Relaxed structures: Mg3ZnF8

In Mg3ZnF8, every Zn atom was replaced by Cd or Hg. Each began in the structure of Mg3ZnF8, and the atoms and the lattice relaxed within its symmetry.

Mg3CdF8 (Pmmm), relaxed in PBEsol (VASP):
{"group": "Pmmm", "cell": {"a": 3.149, "b": 6.785, "c": 6.81}, "sites": [["Cd", "1f", 0.5, 0.5, 0], ["F", "2o", 0.5, 0.1786, 0], ["F", "2p", 0.5, 0.3032, 0.5], ["F", "2q", 0, 0, 0.3057], ["F", "2r", 0, 0.5, 0.2203], ["Mg", "1a", 0, 0, 0], ["Mg", "1d", 0.5, 0, 0.5], ["Mg", "1g", 0, 0.5, 0.5]]}

Mg3CdF8 (Pmmm), held on the lattice of Mg3ZnF8, relaxed in PBEsol (VASP):
{"group": "Pmmm", "cell": {"a": 3.077, "b": 6.572, "c": 6.588}, "sites": [["Cd", "1f", 0.5, 0.5, 0], ["F", "2o", 0.5, 0.1787, 0], ["F", "2p", 0.5, 0.3014, 0.5], ["F", "2q", 0, 0, 0.3037], ["F", "2r", 0, 0.5, 0.2219], ["Mg", "1a", 0, 0, 0], ["Mg", "1d", 0.5, 0, 0.5], ["Mg", "1g", 0, 0.5, 0.5]]}
